Relaxed structures: TiSnS2Se2

Biaxial strain was applied to a sheet of TiSnS2Se2 in its plane. Positive strain is tensile. Only the atoms relaxed in the strained cells.

A sheet of TiSnS2Se2, +1.5% biaxial strain in its plane, relaxed in PBE (VASP):
6
Lattice="3.6305 0 0 0 6.6056 0 0 0 16.2022" pbc="T T F"
Se 1.815 1.2 6.501
S 0 4.303 6.761
Sn 0 0 8.101
Ti 1.815 3.303 8.101
S 0 2.303 9.441
Se 1.815 5.406 9.701

A sheet of TiSnS2Se2, +3% biaxial strain in its plane, relaxed in PBE (VASP):
6
Lattice="3.6841 0 0 0 6.7032 0 0 0 16.2022" pbc="T T F"
Se 1.842 1.202 6.529
S 0 4.357 6.788
Sn 0 0 8.101
Ti 1.842 3.352 8.101
S 0 2.347 9.414
Se 1.842 5.501 9.673

A sheet of TiSnS2Se2, +4.5% biaxial strain in its plane, relaxed in PBE (VASP):
6
Lattice="3.7378 0 0 0 6.8008 0 0 0 16.2022" pbc="T T F"
Se 1.869 1.208 6.557
S 0 4.412 6.816
Sn 0 0 8.101
Ti 1.869 3.4 8.101
S 0 2.389 9.386
Se 1.869 5.593 9.645
